Relaxed structures: Y2Pt2Bi

One point defect at a time was put into Y2Pt2Bi: Y vacancy; Pt-on-Y antisite; Y-on-Pt antisite. The perfect cell has 30 atoms. Its lattice was held, and the atoms relaxed.

Y2Pt2Bi (P4/mbm), relaxed in PBEsol:
{"group": "P4/mbm", "cell": {"a": 7.881, "c": 3.561}, "sites": [["Bi", "2b", 0, 0, 0.5], ["Pt", "4h", 0.1251, 0.3749, 0.5], ["Y", "4g", 0.168, 0.668, 0]]}

A neutral Y vacancy in Y2Pt2Bi (P4/mbm), 30-atom cell, relaxed in r2SCAN:
{"group": "Amm2", "cell": {"a": 10.79, "b": 11.251, "c": 11.251}, "sites": [["Bi", "4e", 0.5, 0.2486, 0.7503], ["Bi", "8f", 0.1557, 0.2407, 0.7464], ["Pt", "2b", 0.5, 0, 0.1239], ["Pt", "2b", 0.5, 0, 0.8743], ["Pt", "4c", 0.1627, 0, 0.878], ["Pt", "4c", 0.164, 0, 0.1275], ["Pt", "4e", 0.5, 0.1244, 0.5022], ["Pt", "8f", 0.1697, 0.1265, 0.4988], ["Y", "2a", 0, 0, 0.3372], ["Y", "4c", 0.3276, 0, 0.6693], ["Y", "4c", 0.3321, 0, 0.3311], ["Y", "4d", 0, 0.1703, 0.0008], ["Y", "8f", 0.3317, 0.1683, 0.9994]]}

A neutral Y vacancy in Y2Pt2Bi (P4/mbm), 30-atom cell, relaxed in PBEsol:
{"group": "Amm2", "cell": {"a": 10.682, "b": 11.146, "c": 11.146}, "sites": [["Bi", "4e", 0.5, 0.2495, 0.7496], ["Bi", "8f", 0.1571, 0.2414, 0.7475], ["Pt", "2b", 0.5, 0, 0.1238], ["Pt", "2b", 0.5, 0, 0.8743], ["Pt", "4c", 0.1562, 0, 0.8758], ["Pt", "4c", 0.1658, 0, 0.1266], ["Pt", "4e", 0.5, 0.1245, 0.5027], ["Pt", "8f", 0.1687, 0.126, 0.4993], ["Y", "2a", 0, 0, 0.3355], ["Y", "4c", 0.3274, 0, 0.6702], ["Y", "4c", 0.3323, 0, 0.3318], ["Y", "4d", 0, 0.1712, 0.0031], ["Y", "8f", 0.3313, 0.1682, 0.9979]]}

A neutral Pt-on-Y antisite in Y2Pt2Bi (P4/mbm), 30-atom cell, relaxed in r2SCAN:
{"group": "Amm2", "cell": {"a": 10.79, "b": 11.251, "c": 11.251}, "sites": [["Bi", "4e", 0.5, 0.2486, 0.7494], ["Bi", "8f", 0.1599, 0.2472, 0.7562], ["Pt", "2a", 0, 0, 0.651], ["Pt", "2b", 0.5, 0, 0.1238], ["Pt", "2b", 0.5, 0, 0.8736], ["Pt", "4c", 0.1356, 0, 0.865], ["Pt", "4c", 0.1739, 0, 0.1208], ["Pt", "4e", 0.5, 0.1243, 0.508], ["Pt", "8f", 0.1617, 0.1252, 0.497], ["Y", "2a", 0, 0, 0.3285], ["Y", "4c", 0.3207, 0, 0.671], ["Y", "4c", 0.3345, 0, 0.3364], ["Y", "4d", 0, 0.1688, 0.0124], ["Y", "8f", 0.3318, 0.1678, 0.9962]]}

A neutral Pt-on-Y antisite in Y2Pt2Bi (P4/mbm), 30-atom cell, relaxed in PBEsol:
{"group": "Amm2", "cell": {"a": 10.682, "b": 11.146, "c": 11.146}, "sites": [["Bi", "4e", 0.5, 0.2494, 0.7492], ["Bi", "8f", 0.1602, 0.2466, 0.7554], ["Pt", "2a", 0, 0, 0.6533], ["Pt", "2b", 0.5, 0, 0.124], ["Pt", "2b", 0.5, 0, 0.8733], ["Pt", "4c", 0.136, 0, 0.8659], ["Pt", "4c", 0.1752, 0, 0.121], ["Pt", "4e", 0.5, 0.1245, 0.5074], ["Pt", "8f", 0.1601, 0.1251, 0.4975], ["Y", "2a", 0, 0, 0.3267], ["Y", "4c", 0.3211, 0, 0.6711], ["Y", "4c", 0.3342, 0, 0.3367], ["Y", "4d", 0, 0.1684, 0.0129], ["Y", "8f", 0.3318, 0.1681, 0.9956]]}

A neutral Y-on-Pt antisite in Y2Pt2Bi (P4/mbm), 30-atom cell, relaxed in r2SCAN:
{"group": "Amm2", "cell": {"a": 10.79, "b": 11.251, "c": 11.251}, "sites": [["Bi", "4d", 0, 0.2485, 0.258], ["Bi", "8f", 0.3405, 0.2419, 0.7574], ["Pt", "2a", 0, 0, 0.1109], ["Pt", "4c", 0.2847, 0, 0.8724], ["Pt", "4c", 0.3328, 0, 0.122], ["Pt", "4d", 0, 0.1254, 0.4927], ["Pt", "8f", 0.3541, 0.1264, 0.4952], ["Y", "2a", 0, 0, 0.8706], ["Y", "2b", 0.5, 0, 0.3183], ["Y", "2b", 0.5, 0, 0.6779], ["Y", "4c", 0.1752, 0, 0.3288], ["Y", "4c", 0.1802, 0, 0.6383], ["Y", "4e", 0.5, 0.1564, 0.9936], ["Y", "8f", 0.1793, 0.1846, 0.025]]}

A neutral Y-on-Pt antisite in Y2Pt2Bi (P4/mbm), 30-atom cell, relaxed in PBEsol:
{"group": "Amm2", "cell": {"a": 10.682, "b": 11.146, "c": 11.146}, "sites": [["Bi", "4d", 0, 0.2488, 0.2566], ["Bi", "8f", 0.3391, 0.2434, 0.7566], ["Pt", "2a", 0, 0, 0.113], ["Pt", "4c", 0.2898, 0, 0.8724], ["Pt", "4c", 0.3303, 0, 0.1222], ["Pt", "4d", 0, 0.1252, 0.493], ["Pt", "8f", 0.3552, 0.1261, 0.4962], ["Y", "2a", 0, 0, 0.8718], ["Y", "2b", 0.5, 0, 0.3173], ["Y", "2b", 0.5, 0, 0.6811], ["Y", "4c", 0.1746, 0, 0.3293], ["Y", "4c", 0.1795, 0, 0.6402], ["Y", "4e", 0.5, 0.1555, 0.9936], ["Y", "8f", 0.1787, 0.1856, 0.0228]]}
